Relaxed structures: NbRh

The outermost plane of Rh on both faces of a (110) film of NbRh was replaced by Co, Cu or Ir. The film has 8 atoms in its cell. They relaxed, at the in-plane lattice that an earlier step gave it.

A (110) film of NbRh, about 8 Å thick, relaxed in PBEsol (Quantum ESPRESSO):
8
Lattice="3.8268 0 0 0 3.9998 0 0 0 19.0015" pbc="T T F"
Rh 1.913 0 6.573
Nb 0 2 6.587
Nb 0 0 8.528
Rh 1.913 2 8.485
Rh 1.913 0 10.516
Nb 0 2 10.474
Nb 0 0 12.414
Rh 1.913 2 12.428

A (110) film of NbRh, about 8 Å thick, with Co for the outermost Rh, spin-polarized, relaxed in PBEsol (Quantum ESPRESSO):
8
Lattice="3.8268 0 0 0 3.9998 0 0 0 18.8512" pbc="T T F"
Nb 0 2 6.487
Co 1.913 0 6.7
Nb 0 0 8.428
Rh 1.913 2 8.404
Rh 1.913 0 10.448
Nb 0 2 10.424
Co 1.913 2 12.151
Nb 0 0 12.364

A (110) film of NbRh, about 8 Å thick, with Cu for the outermost Rh, relaxed in PBEsol (Quantum ESPRESSO):
8
Lattice="3.8268 0 0 0 3.9998 0 0 0 18.8512" pbc="T T F"
Cu 1.913 0 6.621
Nb 0 2 6.574
Rh 1.913 2 8.369
Nb 0 0 8.47
Nb 0 2 10.381
Rh 1.913 0 10.482
Cu 1.913 2 12.23
Nb 0 0 12.278

A (110) film of NbRh, about 8 Å thick, with Ir for the outermost Rh, relaxed in PBEsol (Quantum ESPRESSO):
8
Lattice="3.8268 0 0 0 3.9998 0 0 0 18.8512" pbc="T T F"
Nb 0 2 6.363
Ir 1.913 0 6.534
Nb 0 0 8.429
Rh 1.913 2 8.435
Rh 1.913 0 10.416
Nb 0 2 10.422
Ir 1.913 2 12.317
Nb 0 0 12.488
